Crystal record: C42F28 (P-1)

This crystal was derived from C42H28 (P-1) by replacing H by F.

The geometry is from HSE06+D3 (VASP, 520 eV cutoff) under symmetry constraints. Values from r2SCAN+D3(BJ) (our DFT code) follow a separate relaxation.

Computing times, on virtual CPUs of a shared AMD EPYC server
Method | k-points | One run
HSE06+D3 (VASP) | 2×2×2 | not given
r2SCAN+D3(BJ) (our DFT code) | 3×2×2 | 1.9 min on 4 CPUs
r2SCAN+rVV10 (our DFT code) | 3×2×2 | 34 s on 12 CPUs
r2SCANh (our DFT code) | 2×1×1 | 40 s on 4 CPUs
One run is the wall time to compute the 70-atom cell from scratch, at fixed geometry with those k-points, plus any analysis of its bands, orbitals and charges, which differs between methods. Semilocal runs correct the energies, forces and stresses of HSE06+D3 (VASP) for a coarse k-mesh, and a single run's time leaves them out.

An atom moved by 0.9 Å as the cell relaxed, so its bonds may not be those that it was built with. The cell's proportions changed by 27% as it relaxed. The formation energy's elemental references include diamond-cubic C. HSE06+D3 (VASP): In tests on layered crystals, this functional mostly had a layer's own lattice within 1%, but put the layers 2 to 3% too far apart. The HSE06+D3 k-mesh is coarse, which can put its gap about 0.05 eV off.

Property | Method and value
Band gap (eV) | HSE06+D3 gives 2.04, r2SCAN+D3(BJ) gives 1.42
Formation energy (eV/atom) | r2SCAN+D3(BJ) gives −0.722
Volume per atom (Å³) | HSE06+D3 gives 12.41, r2SCAN+D3(BJ) gives 12.07

In HSE06+D3 the gap is nearly direct; the valence edge is mainly C p; the conduction edge is mainly C p.

At 0 K, rVV10 in our DFT code finds no imaginary vibration at the zone centre.

The crystal is triclinic (P-1). Its primitive cell in POSCAR format:
C42F28
1.0
7.476 0.1048 -0.7238
-0.9063 9.1064 -0.4116
-4.5652 -1.8215 13.2794
F C
28 42
Direct
0.8006 0.8613 0.9068
0.1994 0.1387 0.0932
0.0292 0.1927 0.7563
0.9708 0.8073 0.2437
0.9459 0.5218 0.6862
0.0541 0.4782 0.3138
0.0967 0.8179 0.0765
0.9033 0.1821 0.9235
0.3735 0.0912 0.935
0.6265 0.9088 0.065
0.6843 0.3328 0.7583
0.3157 0.6672 0.2417
0.7443 0.7286 0.7128
0.2557 0.2714 0.2872
0.4509 0.5834 0.7379
0.5491 0.4166 0.2621
0.3749 0.8364 0.6251
0.6251 0.1636 0.3749
0.2719 0.8424 0.7884
0.7281 0.1576 0.2116
0.06 0.2233 0.4356
0.94 0.7767 0.5644
0.5754 0.0851 0.6087
0.4246 0.9149 0.3913
0.909 0.0832 0.5506
0.091 0.9168 0.4494
0.3348 0.4731 0.531
0.6652 0.5269 0.469
0.4721 0.4513 0.9494
0.5279 0.5487 0.0506
0.2956 0.4651 0.8622
0.7044 0.5349 0.1378
0.1689 0.5633 0.8729
0.8311 0.4367 0.1271
0.5992 0.3486 0.9405
0.4008 0.6514 0.0595
0.2182 0.6528 0.9754
0.7818 0.3472 0.0246
0.247 0.3891 0.7528
0.753 0.6109 0.2472
0.5301 0.2202 0.8502
0.4699 0.7798 0.1498
0.9247 0.771 0.8975
0.0753 0.229 0.1025
0.1077 0.2619 0.7021
0.8923 0.7381 0.2979
0 0.5915 0.7854
0 0.4085 0.2146
0.0812 0.7485 0.9834
0.9188 0.2515 0.0166
0.4258 0.092 0.8556
0.5742 0.908 0.1444
0.5795 0.2134 0.7657
0.4205 0.7866 0.2343
0.8887 0.6959 0.7963
0.1113 0.3041 0.2037
0.3206 0.4582 0.6925
0.6794 0.5418 0.3075
0.4234 0.9599 0.6969
0.5766 0.0401 0.3031
0.3722 0.9631 0.7803
0.6278 0.0369 0.2197
0.1206 0.2766 0.5378
0.8794 0.7234 0.4622
0.5268 0.0867 0.6891
0.4732 0.9133 0.3109
0.044 0.2051 0.5962
0.956 0.7949 0.4038
0.2606 0.4039 0.5862
0.7394 0.5961 0.4138